Relaxed structures: Al2Cu

In Al2Cu, every Cu atom was replaced by Rh or Ir. Each began in the structure of Al2Cu, and the atoms and the lattice relaxed within its symmetry.

Al2Cu (C2/m), relaxed in r2SCAN:
{"group": "C2/m", "cell": {"a": 8.65, "b": 2.808, "c": 7.641, "beta": 112.87}, "sites": [["Al", "2a", 0, 0, 0], ["Al", "2c", 0, 0, 0.5], ["Al", "4i", 0.1711, 0.5, 0.3233], ["Cu", "4i", 0.1623, 0.5, 0.8351]]}

Al2Cu (C2/m), relaxed in r2SCAN+SOC:
{"group": "C2/m", "cell": {"a": 8.65, "b": 2.809, "c": 7.64, "beta": 112.9}, "sites": [["Al", "2a", 0, 0, 0], ["Al", "2c", 0, 0, 0.5], ["Al", "4i", 0.1711, 0.5, 0.3233], ["Cu", "4i", 0.1622, 0.5, 0.8351]]}

Al2Rh (C2/m), relaxed in r2SCAN:
{"group": "C2/m", "cell": {"a": 8.769, "b": 2.877, "c": 7.348, "beta": 111.58}, "sites": [["Al", "2a", 0, 0, 0], ["Al", "2c", 0, 0, 0.5], ["Al", "4i", 0.1789, 0.5, 0.3169], ["Rh", "4i", 0.1374, 0.5, 0.8095]]}

Al2Rh (C2/m), relaxed in PBEsol:
{"group": "C2/m", "cell": {"a": 8.742, "b": 2.871, "c": 7.367, "beta": 111.84}, "sites": [["Al", "2a", 0, 0, 0], ["Al", "2c", 0, 0, 0.5], ["Al", "4i", 0.179, 0.5, 0.3165], ["Rh", "4i", 0.1382, 0.5, 0.8112]]}

Al2Rh (C2/m), relaxed in r2SCAN+SOC:
{"group": "C2/m", "cell": {"a": 8.768, "b": 2.876, "c": 7.353, "beta": 111.61}, "sites": [["Al", "2a", 0, 0, 0], ["Al", "2c", 0, 0, 0.5], ["Al", "4i", 0.1788, 0.5, 0.3169], ["Rh", "4i", 0.1375, 0.5, 0.8096]]}

Al2Ir (C2/m), relaxed in PBEsol:
{"group": "C2/m", "cell": {"a": 8.775, "b": 2.854, "c": 7.497, "beta": 112.94}, "sites": [["Al", "2a", 0, 0, 0], ["Al", "2c", 0, 0, 0.5], ["Al", "4i", 0.1795, 0.5, 0.3164], ["Ir", "4i", 0.1369, 0.5, 0.8112]]}

Al2Ir (C2/m), relaxed in r2SCAN+SOC:
{"group": "C2/m", "cell": {"a": 8.78, "b": 2.856, "c": 7.508, "beta": 112.72}, "sites": [["Al", "2a", 0, 0, 0], ["Al", "2c", 0, 0, 0.5], ["Al", "4i", 0.1796, 0.5, 0.3164], ["Ir", "4i", 0.1358, 0.5, 0.8096]]}

Al2Ir (C2/m), held on the lattice of Al2Cu, relaxed in r2SCAN:
{"group": "C2/m", "cell": {"a": 8.651, "b": 2.809, "c": 7.64, "beta": 112.89}, "sites": [["Al", "2a", 0, 0, 0], ["Al", "2c", 0, 0, 0.5], ["Al", "4i", 0.1781, 0.5, 0.3169], ["Ir", "4i", 0.1376, 0.5, 0.8098]]}

Al2Ir (C2/m), held on the lattice of Al2Cu, relaxed in PBEsol:
{"group": "C2/m", "cell": {"a": 8.58, "b": 2.816, "c": 7.66, "beta": 112.14}, "sites": [["Al", "2a", 0, 0, 0], ["Al", "2c", 0, 0, 0.5], ["Al", "4i", 0.1778, 0.5, 0.3162], ["Ir", "4i", 0.1381, 0.5, 0.8101]]}

Al2Ir (C2/m), held on the lattice of Al2Cu, relaxed in r2SCAN+SOC:
{"group": "C2/m", "cell": {"a": 8.651, "b": 2.809, "c": 7.639, "beta": 112.9}, "sites": [["Al", "2a", 0, 0, 0], ["Al", "2c", 0, 0, 0.5], ["Al", "4i", 0.178, 0.5, 0.3172], ["Ir", "4i", 0.1381, 0.5, 0.8104]]}
